Relaxed structures: Sc3TiFe8

One point defect at a time was put into Sc3TiFe8: Sc vacancy (next to 12 Fe, 1 Sc and 3 Ti); Fe vacancy (site 4 of 4). The perfect cell has 36 atoms. Its lattice was held, and the atoms relaxed.

Sc3TiFe8 (R3m), spin-polarized, relaxed in r2SCAN (doubtful):
{"group": "R3m", "cell": {"a": 4.947, "c": 24.237}, "sites": [["Fe", "3a", 0, 0, 0.3131], ["Fe", "3a", 0, 0, 0.8132], ["Fe", "9b", 0.0009, 0.5005, 0.564], ["Fe", "9b", 0.1669, 0.3339, 0.3954], ["Sc", "3a", 0, 0, 0], ["Sc", "3a", 0, 0, 0.1255], ["Sc", "3a", 0, 0, 0.5013], ["Ti", "3a", 0, 0, 0.6259]]}

Sc3TiFe8 (R3m), spin-polarized, relaxed in PBEsol (doubtful):
{"group": "R3m", "cell": {"a": 4.805, "c": 23.546}, "sites": [["Fe", "3a", 0, 0, 0.3129], ["Fe", "3a", 0, 0, 0.813], ["Fe", "9b", 0.0007, 0.5003, 0.5644], ["Fe", "9b", 0.1674, 0.3349, 0.3951], ["Sc", "3a", 0, 0, 0.1256], ["Sc", "3a", 0, 0, 0.5013], ["Sc", "3a", 0, 0, 0], ["Ti", "3a", 0, 0, 0.6255]]}

A neutral Sc vacancy (next to 12 Fe, 1 Sc and 3 Ti) in Sc3TiFe8 (R3m), 36-atom cell, spin-polarized, relaxed in r2SCAN (doubtful):
35
Lattice="0 -8.5678 0 -7.4199 -4.2839 0 2.4733 -1.428 -8.0791" pbc="T T T"
Sc -2.472 -9.996 -8.072
Sc 0 -5.713 -8.072
Fe -4.946 -8.573 -7.586
Fe -0.004 -8.566 -7.586
Fe -2.468 -4.282 -7.586
Ti -4.947 -11.533 -7.131
Ti -2.568 -7.085 -7.132
Ti 0.095 -2.801 -7.131
Fe -2.458 -11.421 -5.592
Fe -3.715 -9.297 -5.592
Fe -1.242 -9.269 -5.585
Fe 1.235 -9.281 -5.591
Fe -4.947 -7.137 -5.599
Fe -0.014 -7.142 -5.585
Fe -3.712 -4.999 -5.599
Fe -1.226 -4.985 -5.592
Fe 1.243 -5.013 -5.592
Sc -4.953 -11.434 -4.078
Sc -2.471 -7.141 -4.077
Sc 0.005 -2.845 -4.078
Fe -4.957 -5.706 -3.555
Fe -2.465 -9.991 -3.546
Fe 0 -5.722 -3.546
Sc -4.946 -8.567 -3.042
Sc -0.001 -8.567 -2.956
Sc -2.473 -4.284 -3.042
Fe -6.175 -10.695 -1.501
Fe -3.71 -10.71 -1.503
Fe -2.49 -8.568 -1.502
Fe -6.176 -6.439 -1.5
Fe -3.713 -6.424 -1.499
Fe -1.245 -6.411 -1.502
Fe -4.932 -4.284 -1.5
Fe 0 -4.284 -1.503
Fe -1.245 -2.157 -1.501

A neutral Sc vacancy (next to 12 Fe, 1 Sc and 3 Ti) in Sc3TiFe8 (R3m), 36-atom cell, spin-polarized, relaxed in PBEsol (doubtful):
35
Lattice="0 -8.3232 0 -7.2081 -4.1616 0 2.4027 -1.3872 -7.8487" pbc="T T T"
Sc -2.402 -9.711 -7.831
Sc 0.001 -5.549 -7.831
Fe -4.804 -8.321 -7.375
Fe 0.001 -8.324 -7.368
Fe -2.404 -4.164 -7.375
Ti -4.807 -11.29 -6.948
Ti -2.563 -6.843 -6.949
Ti 0.165 -2.677 -6.948
Fe -4.805 -6.923 -5.464
Fe -3.615 -4.862 -5.464
Fe -2.39 -11.095 -5.447
Fe -3.609 -9.031 -5.447
Fe -1.204 -9.003 -5.429
Fe 1.205 -9.019 -5.443
Fe -0.013 -6.94 -5.429
Fe 1.206 -4.868 -5.447
Fe -1.192 -4.844 -5.447
Sc -4.824 -11.119 -3.969
Sc -2.395 -6.94 -3.97
Sc 0.009 -2.748 -3.969
Fe -2.401 -9.709 -3.443
Fe -0.001 -5.551 -3.443
Fe -4.808 -5.548 -3.445
Sc -4.806 -8.327 -2.961
Sc -2.399 -4.159 -2.961
Sc -0.005 -8.32 -2.759
Fe -3.595 -10.4 -1.458
Fe -3.611 -6.238 -1.459
Fe 0.001 -4.171 -1.458
Fe -6.004 -10.394 -1.444
Fe -2.415 -8.325 -1.443
Fe -5.999 -6.251 -1.448
Fe -1.206 -6.231 -1.443
Fe -4.794 -4.164 -1.448
Fe -1.209 -2.088 -1.444

A neutral Fe vacancy (site 4 of 4) in Sc3TiFe8 (R3m), 36-atom cell, spin-polarized, relaxed in r2SCAN (doubtful):
35
Lattice="0 -8.5678 0 -7.4199 -4.2839 0 2.4733 -1.428 -8.0791" pbc="T T T"
Sc -2.5 -10.004 -8.064
Sc -0.006 -5.685 -8.064
Fe -4.944 -8.56 -7.585
Fe -0.061 -8.533 -7.628
Fe -2.479 -4.29 -7.585
Ti -4.961 -11.414 -7.09
Ti -0.016 -2.849 -7.09
Ti -2.505 -7.121 -7.031
Fe -2.473 -11.419 -5.593
Fe -3.713 -9.29 -5.587
Fe -1.241 -9.286 -5.61
Fe 1.232 -9.279 -5.595
Fe -4.946 -7.139 -5.582
Fe 0.002 -7.134 -5.61
Fe -3.71 -4.998 -5.582
Fe -1.231 -4.991 -5.587
Fe 1.233 -5 -5.593
Sc -4.934 -11.434 -4.073
Sc -2.452 -7.152 -4.095
Sc 0.015 -2.861 -4.073
Fe -2.468 -9.99 -3.554
Fe -4.944 -5.713 -3.575
Fe -0.002 -5.719 -3.554
Sc -4.944 -8.599 -3.056
Sc -2.445 -4.271 -3.056
Sc 0.017 -8.578 -3.039
Fe -6.177 -10.714 -1.511
Fe -3.703 -10.715 -1.5
Fe -2.469 -8.583 -1.506
Fe -6.157 -6.427 -1.485
Fe -1.221 -6.421 -1.506
Fe -4.932 -4.306 -1.485
Fe 0.008 -4.287 -1.5
Fe -1.23 -2.146 -1.511
Sc -0.019 -8.557 -0.001

A neutral Fe vacancy (site 4 of 4) in Sc3TiFe8 (R3m), 36-atom cell, spin-polarized, relaxed in PBEsol (doubtful):
35
Lattice="0 -8.3232 0 -7.2081 -4.1616 0 2.4027 -1.3872 -7.8487" pbc="T T T"
Sc -4.794 -5.556 -7.844
Fe -4.799 -8.328 -7.374
Fe 0.037 -8.344 -7.4
Fe -2.395 -4.165 -7.374
Ti -4.79 -11.086 -6.888
Ti -0.003 -2.794 -6.888
Ti -2.437 -6.916 -6.824
Fe -1.208 -9.008 -5.455
Fe 1.198 -9.015 -5.45
Fe -0.011 -6.934 -5.455
Fe -2.403 -11.089 -5.449
Fe -3.603 -9.016 -5.437
Fe -4.805 -6.932 -5.432
Fe -3.607 -4.858 -5.432
Fe -1.202 -4.857 -5.437
Fe 1.194 -4.859 -5.449
Sc -4.809 -11.093 -3.961
Sc -0.006 -2.774 -3.961
Sc -2.404 -6.935 -3.94
Fe -2.408 -9.702 -3.443
Fe -4.856 -5.52 -3.431
Fe -0.01 -5.548 -3.443
Sc -4.818 -8.331 -2.967
Sc -0.006 -8.32 -2.97
Sc -2.402 -4.147 -2.967
Fe -6.006 -10.404 -1.456
Fe -3.596 -10.402 -1.454
Fe -5.975 -6.206 -1.466
Fe -4.821 -4.207 -1.466
Fe 0.002 -4.17 -1.454
Fe -1.201 -2.081 -1.456
Fe -2.362 -8.319 -1.429
Fe -1.185 -6.28 -1.429
Sc -4.789 -8.303 -0.01
Sc -2.412 -4.186 -0.01
